Relaxed structures: In2O3

A uniaxial stress strained In2O3 along [001]. Positive strain is tensile. The atoms and the rest of the lattice relaxed, so that the only stress is the imposed one.

In2O3 (Pbcn), -1.2% uniaxial strain along [001], relaxed in PBEsol (VASP):
{"group": "Pbcn", "cell": {"a": 8.016, "b": 5.544, "c": 5.548}, "sites": [["In", "8d", 0.1152, 0.248, 0.5276], ["O", "4c", 0, 0.0411, 0.25], ["O", "8d", 0.1504, 0.3896, 0.8966]]}

In2O3 (Pbcn), -2.4% uniaxial strain along [001], relaxed in PBEsol (VASP):
{"group": "Pbcn", "cell": {"a": 8.056, "b": 5.56, "c": 5.48}, "sites": [["In", "8d", 0.1155, 0.2482, 0.5266], ["O", "4c", 0, 0.0402, 0.25], ["O", "8d", 0.1504, 0.3892, 0.8979]]}

In2O3 (Pbcn), -3.6% uniaxial strain along [001], relaxed in PBEsol (VASP):
{"group": "Pbcn", "cell": {"a": 8.098, "b": 5.577, "c": 5.413}, "sites": [["In", "8d", 0.1158, 0.2485, 0.5256], ["O", "4c", 0, 0.0393, 0.25], ["O", "8d", 0.1504, 0.3888, 0.8996]]}

In2O3 (Pbcn), -3.6% uniaxial strain along [001], other dimensions held, relaxed in PBEsol (VASP):
{"group": "Pbcn", "cell": {"a": 7.977, "b": 5.528, "c": 5.413}, "sites": [["In", "8d", 0.1161, 0.2484, 0.5265], ["O", "4c", 0, 0.04, 0.25], ["O", "8d", 0.15, 0.3892, 0.8989]]}
